Hf3Ni7C2 (P63/mmc)

The starting structure is that of Tm3Ni7B2 (P63/mmc), with Tm replaced by Hf, and B replaced by C.

VASP relaxed the atoms and the lattice in PBE, with PBE PAW potentials (C, Ni_pv, Hf_pv), a 520 eV cutoff, Gaussian smearing of 0.1 eV and 6×6×2 k-points along the computed cell's own vectors. The spins are collinear and spin–orbit coupling is left out, so no moment has an orbital part. An atom's moment is the part within a sphere round it, so the atoms' moments needn't add up to the cell's.

Computing times, on virtual CPUs of a shared Intel Xeon server
Method | k-points | Work | Runs | Total CPU time
PBE (VASP) | 6×6×2 | 1 cell of 24 atoms, relaxed | 4 | 4.7 h
A total includes any relaxation, mostly from another method's geometry, and further runs for band edges, spin states, other properties or references, whose cells and meshes can differ.

The PBE formation energy is against the pure elements, each relaxed by the same method, and has no fitted corrections. In a test on known compounds, such values lay typically 0.05 eV per atom from measured enthalpies, and over 0.18 in one case of ten. It doesn't show whether the crystal is stable against other compounds.

Net spin moment of the 24-atom cell: PBE gives 0.01 μB
Formation energy: PBE gives −0.222 eV/atom
Volume: PBE gives 12.03 Å³ per atom

In PBE the state given has no atom with a moment of 0.1 μB or more, and no gap or one of under 0.1 eV. Its spins started with sizes of 1.5 μB on Ni. The crystal was first relaxed from a start with parallel spins, and two other patterns of signs were then tried at that geometry. Both ended with much the same moments as the first. An order that wasn't tried may lie lower. The relaxation kept the symmetry of the atoms and their starting spins. Any distortions of under 0.02 Å were then averaged out.

The crystal is hexagonal (P63/mmc). Its 24-atom cell in JSON:
{"lattice_angstrom": [[4.9841, 0.0, 0.0], [-2.4921, 4.3164, 0.0], [0.0, 0.0, 13.4234]], "species": ["C", "C", "C", "C", "Ni", "Ni", "Ni", "Ni", "Ni", "Ni", "Ni", "Ni", "Ni", "Ni", "Ni", "Ni", "Ni", "Ni", "Hf", "Hf", "Hf", "Hf", "Hf", "Hf"], "fractional": [[0.6667, 0.3333, 0.75], [0.3333, 0.6667, 0.25], [0.0, 0.0, 0.75], [0.0, 0.0, 0.25], [0.0, 0.0, 0.5], [0.0, 0.0, 0.0], [0.3361, 0.168, 0.6511], [0.6639, 0.832, 0.1511], [0.832, 0.168, 0.6511], [0.832, 0.6639, 0.6511], [0.168, 0.3361, 0.1511], [0.168, 0.832, 0.1511], [0.6639, 0.832, 0.3489], [0.168, 0.3361, 0.3489], [0.168, 0.832, 0.3489], [0.832, 0.168, 0.8489], [0.832, 0.6639, 0.8489], [0.3361, 0.168, 0.8489], [0.6667, 0.3333, 0.0325], [0.3333, 0.6667, 0.5325], [0.3333, 0.6667, 0.9675], [0.6667, 0.3333, 0.4675], [0.6667, 0.3333, 0.25], [0.3333, 0.6667, 0.75]]}

Spin moments in μB, in the same order of atoms:
PBE: 0.00 0.00 0.00 0.00 0.00 0.00 0.00 0.00 0.00 0.00 0.00 0.00 0.00 0.00 0.00 0.00 0.00 0.00 0.00 0.00 0.00 0.00 0.00 0.00